Relaxed structures: C16H2Br2F10N4

Hydrostatic pressure was applied to C16H2Br2F10N4. The atoms and the lattice relaxed at each pressure.

C16H2Br2F10N4 (P-1), relaxed in HSE06+D3 (VASP):
{"group": "P-1", "cell": {"a": 4.98, "b": 8.713, "c": 10.22, "alpha": 90.2, "beta": 92.45, "gamma": 102.14}, "sites": [["Br", "2i", 0.2119, 0.4168, 0.3709], ["C", "2i", 0.0204, 0.8124, 0.1671], ["C", "2i", 0.1368, 0.1268, 0.7264], ["C", "2i", 0.1679, 0.2999, 0.9326], ["C", "2i", 0.3143, 0.1622, 0.5265], ["C", "2i", 0.3645, 0.2424, 0.4035], ["C", "2i", 0.3719, 0.9459, 0.6652], ["C", "2i", 0.4228, 0.0272, 0.547], ["C", "2i", 0.4827, 0.8091, 0.6876], ["F", "2i", 0.0202, 0.3393, 0.0281], ["F", "2i", 0.1631, 0.9324, 0.0995], ["F", "2i", 0.2021, 0.7317, 0.221], ["F", "2i", 0.2917, 0.4306, 0.8728], ["F", "2i", 0.3616, 0.2314, 0.9858], ["H", "2i", 0.444, 0.7497, 0.7798], ["N", "2i", 0.1698, 0.2118, 0.6186], ["N", "2i", 0.2252, 0.9976, 0.7557]]}

C16H2Br2F10N4 (P-1), relaxed in rVV10 (our DFT code):
{"group": "P-1", "cell": {"a": 4.86, "b": 8.61, "c": 10.106, "alpha": 90.26, "beta": 93.59, "gamma": 102.9}, "sites": [["Br", "2i", 0.2084, 0.4284, 0.3701], ["C", "2i", 0.0306, 0.8129, 0.1621], ["C", "2i", 0.1245, 0.1248, 0.7289], ["C", "2i", 0.1729, 0.3036, 0.9386], ["C", "2i", 0.3103, 0.1649, 0.527], ["C", "2i", 0.3638, 0.9407, 0.6659], ["C", "2i", 0.3651, 0.2486, 0.4038], ["C", "2i", 0.42, 0.0266, 0.5473], ["C", "2i", 0.475, 0.8012, 0.688], ["F", "2i", 0.0288, 0.3455, 0.0379], ["F", "2i", 0.1777, 0.9354, 0.092], ["F", "2i", 0.2216, 0.7302, 0.2168], ["F", "2i", 0.3, 0.4374, 0.8758], ["F", "2i", 0.3772, 0.2339, 0.9918], ["H", "2i", 0.433, 0.7387, 0.7804], ["N", "2i", 0.1606, 0.2144, 0.6203], ["N", "2i", 0.2118, 0.9915, 0.7579]]}

C16H2Br2F10N4 (P-1), relaxed in r2SCAN+D3(BJ) (our DFT code):
{"group": "P-1", "cell": {"a": 4.882, "b": 8.611, "c": 10.148, "alpha": 90.69, "beta": 93.23, "gamma": 102.81}, "sites": [["Br", "2i", 0.209, 0.4225, 0.3711], ["C", "2i", 0.029, 0.813, 0.165], ["C", "2i", 0.1273, 0.1255, 0.727], ["C", "2i", 0.1702, 0.3024, 0.9353], ["C", "2i", 0.3102, 0.1635, 0.5269], ["C", "2i", 0.3633, 0.2452, 0.4043], ["C", "2i", 0.3672, 0.9434, 0.665], ["C", "2i", 0.4208, 0.0269, 0.5469], ["C", "2i", 0.4794, 0.8056, 0.6871], ["F", "2i", 0.0249, 0.3437, 0.0318], ["F", "2i", 0.1721, 0.9341, 0.0967], ["F", "2i", 0.2155, 0.7319, 0.218], ["F", "2i", 0.2965, 0.4338, 0.8747], ["F", "2i", 0.368, 0.2333, 0.9881], ["H", "2i", 0.4388, 0.7447, 0.7788], ["N", "2i", 0.1618, 0.213, 0.6194], ["N", "2i", 0.2164, 0.9944, 0.756]]}

C16H2Br2F10N4 (P-1), relaxed in vdW-DF2 (VASP):
{"group": "P-1", "cell": {"a": 4.947, "b": 8.718, "c": 10.179, "alpha": 89.97, "beta": 87.55, "gamma": 76.82}, "sites": [["Br", "2i", 0.2134, 0.5756, 0.6331], ["C", "2i", 0.0244, 0.1874, 0.8381], ["C", "2i", 0.1311, 0.8743, 0.2704], ["C", "2i", 0.1692, 0.6966, 0.0622], ["C", "2i", 0.3137, 0.8367, 0.4737], ["C", "2i", 0.3671, 0.7555, 0.598], ["C", "2i", 0.3678, 0.0564, 0.3326], ["C", "2i", 0.4218, 0.9732, 0.4525], ["C", "2i", 0.4773, 0.1941, 0.3097], ["F", "2i", 0.0208, 0.6563, 0.9627], ["F", "2i", 0.1751, 0.0644, 0.9093], ["F", "2i", 0.2143, 0.2693, 0.7827], ["F", "2i", 0.2972, 0.5615, 0.1254], ["F", "2i", 0.3724, 0.764, 0.0081], ["H", "2i", 0.4364, 0.2542, 0.2172], ["N", "2i", 0.1665, 0.7873, 0.38], ["N", "2i", 0.2183, 0.0052, 0.2405]]}

C16H2Br2F10N4 (P-1), relaxed in r2SCAN+D4 (our DFT code):
{"group": "P-1", "cell": {"a": 4.884, "b": 8.616, "c": 10.158, "alpha": 90.57, "beta": 93.22, "gamma": 102.77}, "sites": [["Br", "2i", 0.2082, 0.4218, 0.371], ["C", "2i", 0.0283, 0.8134, 0.1656], ["C", "2i", 0.1285, 0.1253, 0.7267], ["C", "2i", 0.1701, 0.3021, 0.9344], ["C", "2i", 0.3102, 0.1633, 0.5268], ["C", "2i", 0.3624, 0.2446, 0.4042], ["C", "2i", 0.3686, 0.9438, 0.6651], ["C", "2i", 0.4212, 0.0269, 0.5469], ["C", "2i", 0.4812, 0.8062, 0.6873], ["F", "2i", 0.0244, 0.343, 0.0308], ["F", "2i", 0.1709, 0.9345, 0.0972], ["F", "2i", 0.215, 0.7326, 0.2189], ["F", "2i", 0.2956, 0.4336, 0.8738], ["F", "2i", 0.3684, 0.2334, 0.9873], ["H", "2i", 0.4414, 0.7455, 0.7791], ["N", "2i", 0.1621, 0.2127, 0.6191], ["N", "2i", 0.2182, 0.9947, 0.756]]}

C16H2Br2F10N4 (P-1), at 2 GPa, relaxed in HSE06+D3 (VASP) (doubtful: two programs disagree under rVV10):
{"group": "P-1", "cell": {"a": 4.731, "b": 8.45, "c": 9.869, "alpha": 90.04, "beta": 92.56, "gamma": 103.94}, "sites": [["Br", "2i", 0.2164, 0.4313, 0.3701], ["C", "2i", 0.0397, 0.8118, 0.1559], ["C", "2i", 0.1175, 0.1248, 0.7332], ["C", "2i", 0.171, 0.3059, 0.9438], ["C", "2i", 0.3114, 0.1665, 0.5281], ["C", "2i", 0.3557, 0.9388, 0.6687], ["C", "2i", 0.3718, 0.2526, 0.4026], ["C", "2i", 0.4184, 0.0266, 0.5484], ["C", "2i", 0.4646, 0.7969, 0.6908], ["F", "2i", 0.0262, 0.348, 0.045], ["F", "2i", 0.1942, 0.9348, 0.0839], ["F", "2i", 0.2269, 0.7279, 0.2108], ["F", "2i", 0.3029, 0.4404, 0.8785], ["F", "2i", 0.3753, 0.2365, 0.9961], ["H", "2i", 0.4174, 0.7329, 0.7847], ["N", "2i", 0.1589, 0.2155, 0.623], ["N", "2i", 0.2009, 0.9898, 0.7621]]}

C16H2Br2F10N4 (P-1), at 2 GPa, relaxed in rVV10 (our DFT code) (doubtful: two programs disagree under rVV10):
{"group": "P-1", "cell": {"a": 4.671, "b": 8.423, "c": 9.846, "alpha": 90.02, "beta": 93.66, "gamma": 104.22}, "sites": [["Br", "2i", 0.2111, 0.4386, 0.3689], ["C", "2i", 0.0473, 0.8135, 0.1544], ["C", "2i", 0.1081, 0.1225, 0.7334], ["C", "2i", 0.173, 0.3076, 0.9456], ["C", "2i", 0.3075, 0.1679, 0.528], ["C", "2i", 0.3514, 0.9354, 0.6686], ["C", "2i", 0.37, 0.2558, 0.4029], ["C", "2i", 0.4166, 0.0261, 0.5483], ["C", "2i", 0.4615, 0.7923, 0.6905], ["F", "2i", 0.0308, 0.3521, 0.0486], ["F", "2i", 0.2024, 0.938, 0.0805], ["F", "2i", 0.2436, 0.729, 0.2103], ["F", "2i", 0.3062, 0.4437, 0.8778], ["F", "2i", 0.3855, 0.2377, 0.9988], ["H", "2i", 0.4131, 0.7263, 0.7843], ["N", "2i", 0.1509, 0.2166, 0.6232], ["N", "2i", 0.1921, 0.9851, 0.7626]]}

C16H2Br2F10N4 (P-1), at 2 GPa, relaxed in r2SCAN+D3(BJ) (our DFT code) (doubtful: two programs disagree under rVV10):
{"group": "P-1", "cell": {"a": 4.664, "b": 8.384, "c": 9.85, "alpha": 90.38, "beta": 93.38, "gamma": 104.31}, "sites": [["Br", "2i", 0.2119, 0.435, 0.3694], ["C", "2i", 0.0463, 0.8129, 0.1559], ["C", "2i", 0.1103, 0.1237, 0.7326], ["C", "2i", 0.1728, 0.3076, 0.9439], ["C", "2i", 0.3074, 0.1674, 0.5281], ["C", "2i", 0.3545, 0.9377, 0.6684], ["C", "2i", 0.3682, 0.2538, 0.403], ["C", "2i", 0.4174, 0.0265, 0.5482], ["C", "2i", 0.4658, 0.7955, 0.6904], ["F", "2i", 0.0301, 0.3515, 0.0451], ["F", "2i", 0.1985, 0.9365, 0.0834], ["F", "2i", 0.2387, 0.7293, 0.21], ["F", "2i", 0.3061, 0.4421, 0.8781], ["F", "2i", 0.3801, 0.2376, 0.9963], ["H", "2i", 0.4186, 0.7307, 0.7838], ["N", "2i", 0.1518, 0.2163, 0.6229], ["N", "2i", 0.1963, 0.9879, 0.7617]]}

C16H2Br2F10N4 (P-1), at 2 GPa, relaxed in vdW-DF2 (VASP):
{"group": "P-1", "cell": {"a": 4.736, "b": 8.546, "c": 9.933, "alpha": 89.87, "beta": 87.87, "gamma": 75.4}, "sites": [["Br", "2i", 0.2178, 0.5662, 0.6333], ["C", "2i", 0.0431, 0.1878, 0.8462], ["C", "2i", 0.1137, 0.8759, 0.2653], ["C", "2i", 0.1677, 0.6927, 0.0545], ["C", "2i", 0.3112, 0.8339, 0.4723], ["C", "2i", 0.3541, 0.0612, 0.3298], ["C", "2i", 0.3732, 0.7488, 0.5985], ["C", "2i", 0.4181, 0.9735, 0.4513], ["C", "2i", 0.4622, 0.2022, 0.3073], ["F", "2i", 0.0189, 0.6493, 0.9517], ["F", "2i", 0.2052, 0.0631, 0.921], ["F", "2i", 0.2365, 0.2724, 0.7901], ["F", "2i", 0.3065, 0.5558, 0.1221], ["F", "2i", 0.3767, 0.7616, 0.0003], ["H", "2i", 0.4139, 0.2656, 0.2136], ["N", "2i", 0.1566, 0.7849, 0.3766], ["N", "2i", 0.1969, 0.0107, 0.2355]]}

C16H2Br2F10N4 (P-1), at 2 GPa, relaxed in r2SCAN+D4 (our DFT code):
{"group": "P-1", "cell": {"a": 4.665, "b": 8.384, "c": 9.847, "alpha": 90.4, "beta": 93.26, "gamma": 104.4}, "sites": [["Br", "2i", 0.2124, 0.4343, 0.3694], ["C", "2i", 0.0465, 0.8128, 0.156], ["C", "2i", 0.1104, 0.1237, 0.7325], ["C", "2i", 0.1724, 0.3076, 0.9438], ["C", "2i", 0.3076, 0.1671, 0.528], ["C", "2i", 0.3545, 0.938, 0.6685], ["C", "2i", 0.3685, 0.2533, 0.403], ["C", "2i", 0.4175, 0.0266, 0.5482], ["C", "2i", 0.4656, 0.796, 0.6906], ["F", "2i", 0.0293, 0.3515, 0.045], ["F", "2i", 0.1994, 0.9366, 0.0835], ["F", "2i", 0.2383, 0.7292, 0.2101], ["F", "2i", 0.3063, 0.4423, 0.8781], ["F", "2i", 0.3792, 0.2376, 0.9962], ["H", "2i", 0.4183, 0.7313, 0.7841], ["N", "2i", 0.152, 0.2162, 0.6227], ["N", "2i", 0.1962, 0.9881, 0.7618]]}

C16H2Br2F10N4 (P-1), at 4 GPa, relaxed in HSE06+D3 (VASP):
{"group": "P-1", "cell": {"a": 4.607, "b": 8.32, "c": 9.697, "alpha": 89.98, "beta": 86.93, "gamma": 75.41}, "sites": [["Br", "2i", 0.2158, 0.5615, 0.6301], ["C", "2i", 0.0517, 0.1869, 0.8479], ["C", "2i", 0.1054, 0.8775, 0.2648], ["C", "2i", 0.1709, 0.692, 0.0526], ["C", "2i", 0.3084, 0.8317, 0.4714], ["C", "2i", 0.3475, 0.0654, 0.3302], ["C", "2i", 0.3736, 0.7423, 0.5976], ["C", "2i", 0.4158, 0.9739, 0.4511], ["C", "2i", 0.4565, 0.2097, 0.3084], ["F", "2i", 0.0287, 0.6471, 0.9493], ["F", "2i", 0.2096, 0.0628, 0.9222], ["F", "2i", 0.2433, 0.272, 0.792], ["F", "2i", 0.3062, 0.5567, 0.1213], ["F", "2i", 0.3808, 0.7619, 0.9997], ["H", "2i", 0.4056, 0.2762, 0.2139], ["N", "2i", 0.1508, 0.7834, 0.3756], ["N", "2i", 0.1875, 0.0152, 0.2359]]}

C16H2Br2F10N4 (P-1), at 4 GPa, relaxed in rVV10 (our DFT code):
{"group": "P-1", "cell": {"a": 4.56, "b": 8.326, "c": 9.684, "alpha": 89.89, "beta": 85.99, "gamma": 75.29}, "sites": [["Br", "2i", 0.212, 0.5554, 0.6314], ["C", "2i", 0.0588, 0.1852, 0.8492], ["C", "2i", 0.0967, 0.8796, 0.2646], ["C", "2i", 0.1716, 0.691, 0.0512], ["C", "2i", 0.3053, 0.8305, 0.4715], ["C", "2i", 0.3433, 0.0682, 0.3303], ["C", "2i", 0.3727, 0.7397, 0.5973], ["C", "2i", 0.4144, 0.9743, 0.4512], ["C", "2i", 0.4527, 0.2135, 0.3087], ["F", "2i", 0.0308, 0.6437, 0.9465], ["F", "2i", 0.2169, 0.0601, 0.9254], ["F", "2i", 0.2593, 0.2705, 0.7922], ["F", "2i", 0.3084, 0.5549, 0.1225], ["F", "2i", 0.3888, 0.7611, 0.9968], ["H", "2i", 0.4003, 0.2818, 0.2145], ["N", "2i", 0.1437, 0.7826, 0.3756], ["N", "2i", 0.1789, 0.0194, 0.2355]]}

C16H2Br2F10N4 (P-1), at 4 GPa, relaxed in r2SCAN+D3(BJ) (our DFT code):
{"group": "P-1", "cell": {"a": 4.549, "b": 8.275, "c": 9.677, "alpha": 90.24, "beta": 93.74, "gamma": 104.87}, "sites": [["Br", "2i", 0.2127, 0.4416, 0.3689], ["C", "2i", 0.0579, 0.814, 0.1519], ["C", "2i", 0.0987, 0.1217, 0.7348], ["C", "2i", 0.172, 0.3093, 0.9476], ["C", "2i", 0.3051, 0.1692, 0.5286], ["C", "2i", 0.3464, 0.9339, 0.6697], ["C", "2i", 0.3709, 0.2586, 0.4027], ["C", "2i", 0.4151, 0.0262, 0.5488], ["C", "2i", 0.4571, 0.7895, 0.6915], ["F", "2i", 0.0311, 0.3558, 0.0508], ["F", "2i", 0.2136, 0.9384, 0.077], ["F", "2i", 0.2545, 0.7293, 0.207], ["F", "2i", 0.3087, 0.4444, 0.8785], ["F", "2i", 0.3843, 0.2389, 0.0008], ["H", "2i", 0.4059, 0.7222, 0.7855], ["N", "2i", 0.1446, 0.2174, 0.6243], ["N", "2i", 0.183, 0.9833, 0.764]]}

C16H2Br2F10N4 (P-1), at 4 GPa, relaxed in vdW-DF2 (VASP):
{"group": "P-1", "cell": {"a": 4.621, "b": 8.434, "c": 9.781, "alpha": 89.77, "beta": 87.24, "gamma": 74.98}, "sites": [["Br", "2i", 0.2171, 0.5596, 0.6331], ["C", "2i", 0.0528, 0.1865, 0.8495], ["C", "2i", 0.1033, 0.8781, 0.2636], ["C", "2i", 0.1686, 0.6913, 0.0515], ["C", "2i", 0.3086, 0.8321, 0.4717], ["C", "2i", 0.3469, 0.0651, 0.3291], ["C", "2i", 0.3747, 0.7439, 0.5983], ["C", "2i", 0.416, 0.974, 0.4509], ["C", "2i", 0.4549, 0.2084, 0.3071], ["F", "2i", 0.0221, 0.6453, 0.9471], ["F", "2i", 0.2173, 0.0611, 0.9263], ["F", "2i", 0.2512, 0.2719, 0.7924], ["F", "2i", 0.3102, 0.554, 0.1222], ["F", "2i", 0.3833, 0.7605, 0.9964], ["H", "2i", 0.4031, 0.2744, 0.2132], ["N", "2i", 0.1497, 0.7839, 0.3752], ["N", "2i", 0.1849, 0.0156, 0.2341]]}

C16H2Br2F10N4 (P-1), at 4 GPa, relaxed in r2SCAN+D4 (our DFT code):
{"group": "P-1", "cell": {"a": 4.549, "b": 8.276, "c": 9.672, "alpha": 90.27, "beta": 93.69, "gamma": 104.91}, "sites": [["Br", "2i", 0.2134, 0.4412, 0.369], ["C", "2i", 0.0582, 0.814, 0.1521], ["C", "2i", 0.0986, 0.1216, 0.7346], ["C", "2i", 0.1717, 0.3093, 0.9476], ["C", "2i", 0.3054, 0.1691, 0.5286], ["C", "2i", 0.3459, 0.934, 0.6695], ["C", "2i", 0.3716, 0.2584, 0.4028], ["C", "2i", 0.4151, 0.0262, 0.5488], ["C", "2i", 0.4562, 0.7896, 0.6914], ["F", "2i", 0.0306, 0.3558, 0.0507], ["F", "2i", 0.2142, 0.9384, 0.0772], ["F", "2i", 0.2544, 0.7293, 0.2073], ["F", "2i", 0.3089, 0.4443, 0.8784], ["F", "2i", 0.3836, 0.2388, 0.0008], ["H", "2i", 0.4048, 0.7224, 0.7854], ["N", "2i", 0.1448, 0.2174, 0.6242], ["N", "2i", 0.1824, 0.9832, 0.7638]]}

C16H2Br2F10N4 (P-1), at 6 GPa, relaxed in HSE06+D3 (VASP):
{"group": "P-1", "cell": {"a": 4.519, "b": 8.229, "c": 9.569, "alpha": 89.93, "beta": 86.29, "gamma": 75.13}, "sites": [["Br", "2i", 0.2148, 0.5558, 0.6297], ["C", "2i", 0.0598, 0.1857, 0.8503], ["C", "2i", 0.0964, 0.8794, 0.2637], ["C", "2i", 0.1717, 0.691, 0.0503], ["C", "2i", 0.3062, 0.8302, 0.471], ["C", "2i", 0.3414, 0.0687, 0.33], ["C", "2i", 0.3749, 0.7382, 0.5973], ["C", "2i", 0.4139, 0.9743, 0.4508], ["C", "2i", 0.4503, 0.215, 0.3084], ["F", "2i", 0.0322, 0.6437, 0.9456], ["F", "2i", 0.2189, 0.0609, 0.9261], ["F", "2i", 0.2556, 0.2715, 0.7938], ["F", "2i", 0.3081, 0.5556, 0.1217], ["F", "2i", 0.3866, 0.761, 0.9966], ["H", "2i", 0.3966, 0.2837, 0.2139], ["N", "2i", 0.1447, 0.7826, 0.3748], ["N", "2i", 0.1774, 0.0194, 0.2352]]}

C16H2Br2F10N4 (P-1), at 6 GPa, relaxed in rVV10 (our DFT code):
{"group": "P-1", "cell": {"a": 4.484, "b": 8.242, "c": 9.575, "alpha": 89.82, "beta": 85.48, "gamma": 75.06}, "sites": [["Br", "2i", 0.2105, 0.5507, 0.6312], ["C", "2i", 0.0656, 0.184, 0.8513], ["C", "2i", 0.0893, 0.8812, 0.2636], ["C", "2i", 0.1723, 0.6901, 0.0492], ["C", "2i", 0.3034, 0.8292, 0.4711], ["C", "2i", 0.3389, 0.0709, 0.3299], ["C", "2i", 0.3733, 0.7363, 0.5971], ["C", "2i", 0.4131, 0.9746, 0.4508], ["C", "2i", 0.4484, 0.2179, 0.3086], ["F", "2i", 0.0337, 0.6408, 0.9433], ["F", "2i", 0.2246, 0.0583, 0.9289], ["F", "2i", 0.27, 0.2698, 0.7937], ["F", "2i", 0.3101, 0.5538, 0.1229], ["F", "2i", 0.3938, 0.7603, 0.9941], ["H", "2i", 0.3942, 0.2878, 0.2142], ["N", "2i", 0.1384, 0.7818, 0.3748], ["N", "2i", 0.171, 0.0229, 0.2347]]}

C16H2Br2F10N4 (P-1), at 6 GPa, relaxed in r2SCAN+D3(BJ) (our DFT code):
{"group": "P-1", "cell": {"a": 4.47, "b": 8.192, "c": 9.557, "alpha": 90.16, "beta": 94.21, "gamma": 105.14}, "sites": [["Br", "2i", 0.212, 0.4466, 0.369], ["C", "2i", 0.0657, 0.815, 0.1495], ["C", "2i", 0.0905, 0.12, 0.7359], ["C", "2i", 0.1721, 0.3103, 0.9499], ["C", "2i", 0.3032, 0.1705, 0.529], ["C", "2i", 0.3412, 0.9311, 0.6702], ["C", "2i", 0.3721, 0.2622, 0.4027], ["C", "2i", 0.4136, 0.0259, 0.5491], ["C", "2i", 0.4517, 0.7848, 0.6919], ["F", "2i", 0.0333, 0.3589, 0.0544], ["F", "2i", 0.2225, 0.9401, 0.073], ["F", "2i", 0.2659, 0.7298, 0.2053], ["F", "2i", 0.3103, 0.4456, 0.8782], ["F", "2i", 0.3885, 0.2396, 0.0038], ["H", "2i", 0.398, 0.7157, 0.786], ["N", "2i", 0.139, 0.2182, 0.6251], ["N", "2i", 0.174, 0.9797, 0.765]]}

C16H2Br2F10N4 (P-1), at 6 GPa, relaxed in vdW-DF2 (VASP):
{"group": "P-1", "cell": {"a": 4.54, "b": 8.345, "c": 9.671, "alpha": 89.69, "beta": 86.61, "gamma": 74.79}, "sites": [["Br", "2i", 0.2151, 0.5546, 0.6328], ["C", "2i", 0.0594, 0.1851, 0.8515], ["C", "2i", 0.0959, 0.8799, 0.2627], ["C", "2i", 0.1699, 0.6904, 0.0498], ["C", "2i", 0.3064, 0.8308, 0.4713], ["C", "2i", 0.3424, 0.0681, 0.3289], ["C", "2i", 0.3749, 0.7403, 0.598], ["C", "2i", 0.4145, 0.9743, 0.4507], ["C", "2i", 0.4507, 0.2132, 0.3072], ["F", "2i", 0.0258, 0.6423, 0.9441], ["F", "2i", 0.2242, 0.0591, 0.9296], ["F", "2i", 0.2623, 0.271, 0.7937], ["F", "2i", 0.312, 0.5528, 0.1229], ["F", "2i", 0.3895, 0.7596, 0.994], ["H", "2i", 0.3969, 0.281, 0.2134], ["N", "2i", 0.1442, 0.7832, 0.3745], ["N", "2i", 0.177, 0.0194, 0.2335]]}

C16H2Br2F10N4 (P-1), at 6 GPa, relaxed in r2SCAN+D4 (our DFT code):
{"group": "P-1", "cell": {"a": 4.469, "b": 8.192, "c": 9.552, "alpha": 90.18, "beta": 94.17, "gamma": 105.16}, "sites": [["Br", "2i", 0.2125, 0.4462, 0.369], ["C", "2i", 0.0659, 0.8151, 0.1497], ["C", "2i", 0.0904, 0.1199, 0.7357], ["C", "2i", 0.1718, 0.3102, 0.9498], ["C", "2i", 0.3035, 0.1704, 0.529], ["C", "2i", 0.3406, 0.9311, 0.6701], ["C", "2i", 0.3727, 0.262, 0.4028], ["C", "2i", 0.4136, 0.0259, 0.5491], ["C", "2i", 0.4508, 0.7849, 0.6917], ["F", "2i", 0.0328, 0.3588, 0.0543], ["F", "2i", 0.2231, 0.9401, 0.0733], ["F", "2i", 0.2659, 0.7297, 0.2056], ["F", "2i", 0.3103, 0.4455, 0.8782], ["F", "2i", 0.388, 0.2395, 0.0037], ["H", "2i", 0.397, 0.7158, 0.786], ["N", "2i", 0.1392, 0.2182, 0.625], ["N", "2i", 0.1735, 0.9796, 0.7649]]}
